Computed properties of Cd3SeC3 (P-6m2)

This crystal was modelled from Ca3SeC3 (P-6m2) by replacing Ca by Cd.

Method
The geometry is from r2SCAN (our DFT code, 500 eV cutoff) under symmetry constraints. Values from the hybrid HSE06 (our DFT code), PBEsol (our DFT code) and the machine-learned potential SevenNet-l3i5 follow a separate relaxation.

Computing times, on virtual CPUs of a shared AMD EPYC server
Method | k-points | One run
r2SCAN (our DFT code) | 12×12×5 | 64 s on 1 CPU
r2SCAN (VASP) | 12×12×5 | not given
PBEsol (our DFT code) | 12×12×5 | 38 s on 1 CPU
revTPSS (VASP) | 12×12×5 | not given
HSE06 (our DFT code) | 11×11×5 | 51 s on 8 CPUs
HISS (our DFT code) | 11×11×5 | 56 s on 8 CPUs
SevenNet-l3i5 | n/a | under 1 s on 1 CPU
One run is the wall time to compute the 7-atom cell from scratch, at fixed geometry with those k-points, plus any analysis of its bands, orbitals and charges, which differs between methods.

A machine-learned potential finds that this structure, once disturbed, distorts and gains at least 225 meV per atom. The formation energy's elemental references include diamond-cubic C. HSE06 tends to make a metal's bands too wide and its moments too large, so a GGA is often nearer to measurement. The density of states is a broadened average over interpolated bands, and can be 20% or more from the value at the Fermi level itself.

Structure
The crystal is hexagonal, P-6m2 (No. 187), with a = 3.937 Å, c = 8.667 Å. Its sites are C 1e (2/3, 1/3, 0), 2i (2/3, 1/3, 0.157); Cd 1a (0, 0, 0), 2h (1/3, 2/3, 0.303); Se 1b (0, 0, 1/2).

Properties
Property | Method and value
Formation energy (eV/atom) | r2SCAN gives 0.673, HSE06 gives 0.786, PBEsol gives 0.824, SevenNet-l3i5 gives 0.565
Volume per atom (Å³) | r2SCAN gives 16.62, HSE06 gives 16.61, PBEsol gives 16.10, SevenNet-l3i5 gives 16.99
Density of states at E_F (states/eV per atom) | r2SCAN gives 0.30, HSE06 gives 0.21, PBEsol gives 0.30
Highest phonon at Γ (cm⁻¹) | HSE06 gives 1483, PBEsol gives 1421, SevenNet-l3i5 gives 1632

It has no band gap in r2SCAN. It has none in HSE06 or HISS either.

Stability
At 0 K, PBEsol finds it unstable, with imaginary vibration at the zone centre (down to 337i cm⁻¹). In r2SCAN it is unstable against its elements.